Relaxed structures: TaNbWC3

In TaNbWC3, every Ta atom was replaced by Ti, Zr, Mo or Hf. Each began in the structure of TaNbWC3, and the atoms and the lattice relaxed within its symmetry.

MoNbWC3 (P3m1), unstable to distortion according to a learned potential, relaxed in r2SCAN (VASP):
{"group": "P3m1", "cell": {"a": 3.108, "c": 7.66}, "sites": [["C", "1a", 0, 0, 0.5037], ["C", "1b", "1/3", "2/3", 0.8368], ["C", "1c", "2/3", "1/3", 0.1612], ["Mo", "1c", "2/3", "1/3", 0.6631], ["Nb", "1b", "1/3", "2/3", 0.3327], ["W", "1a", 0, 0, 0.0025]]}

MoNbWC3 (P3m1), unstable to distortion according to a learned potential, relaxed in PBEsol (GPAW):
{"group": "P3m1", "cell": {"a": 3.086, "c": 7.603}, "sites": [["C", "1a", 0, 0, 0.5038], ["C", "1b", "1/3", "2/3", 0.8357], ["C", "1c", "2/3", "1/3", 0.1617], ["Mo", "1c", "2/3", "1/3", 0.6637], ["Nb", "1b", "1/3", "2/3", 0.3327], ["W", "1a", 0, 0, 0.0024]]}

HfNbWC3 (P3m1), held on the lattice of TaNbWC3, relaxed in r2SCAN (VASP):
{"group": "P3m1", "cell": {"a": 3.139, "c": 7.678}, "sites": [["C", "1a", 0, 0, 0.495], ["C", "1b", "1/3", "2/3", 0.845], ["C", "1c", "2/3", "1/3", 0.1598], ["Hf", "1c", "2/3", "1/3", 0.6693], ["Nb", "1b", "1/3", "2/3", 0.3253], ["W", "1a", 0, 0, 0.0057]]}

HfNbWC3 (P3m1), held on the lattice of TaNbWC3, relaxed in PBEsol (GPAW):
{"group": "P3m1", "cell": {"a": 3.12, "c": 7.628}, "sites": [["C", "1a", 0, 0, 0.4931], ["C", "1b", "1/3", "2/3", 0.8464], ["C", "1c", "2/3", "1/3", 0.1603], ["Hf", "1c", "2/3", "1/3", 0.6691], ["Nb", "1b", "1/3", "2/3", 0.3259], ["W", "1a", 0, 0, 0.0052]]}
